HgSnBi2 (Pm-3m)

HgSnBi2 was derived from HgSnBi2 (Fm-3m) by rearranging the Sn and Hg atoms into a pattern of space group Pm-3m.

Structure relaxed by r2SCAN in our DFT code. Relaxed separately: PBEsol (our DFT code) and the machine-learned potential PET-OMat-S.

Computing times, on virtual CPUs of a shared AMD EPYC server
Method | k-points | One run
r2SCAN (our DFT code) | 4×4×4 | 71 s on 1 CPU
r2SCAN (VASP) | 4×4×4 | not given
PBEsol (our DFT code) | 4×4×4 | 35 s on 1 CPU
v2-sregTM (VASP) | 4×4×4 | not given
r2SCAN+SOC (our DFT code) | 4×4×4 | 45 s on 4 CPUs
HSE06 (our DFT code) | 4×4×4 | 48 s on 8 CPUs
HISS (our DFT code) | 4×4×4 | 50 s on 8 CPUs
PET-OMat-S | n/a | under 1 s on 1 CPU
One run is the wall time to compute the 16-atom cell from scratch, at fixed geometry with those k-points, plus any analysis of its bands, orbitals and charges, which differs between methods.

The density of states is a broadened average over interpolated bands, and can be 20% or more from the value at the Fermi level itself.

The crystal is cubic, Pm-3m (No. 221), with a = 7.813 Å. Its sites are Sn 3c (0, 1/2, 1/2), 1b (1/2, 1/2, 1/2); Hg 1a (0, 0, 0), 3d (0, 0, 1/2); Bi 8g (0.267, 0.267, 0.267).

Formation energy (eV/atom): r2SCAN gives 0.199, PBEsol gives 0.061, PET-OMat-S gives 0.117
Volume per atom (Å³): r2SCAN gives 29.81, PBEsol gives 27.60, PET-OMat-S gives 29.61
Bulk modulus (GPa): PBEsol gives 51, PET-OMat-S gives 32
Density of states within 0.4 eV of E_F (states/eV per atom): r2SCAN gives 0.51, PBEsol gives 0.57

It has no band gap in r2SCAN. It has none in HSE06 or HISS either.

At 0 K, PET-OMat-S finds a vibration that is very soft or unstable. In r2SCAN another ordering, of space group P4/mmm, lies 26 meV/atom lower.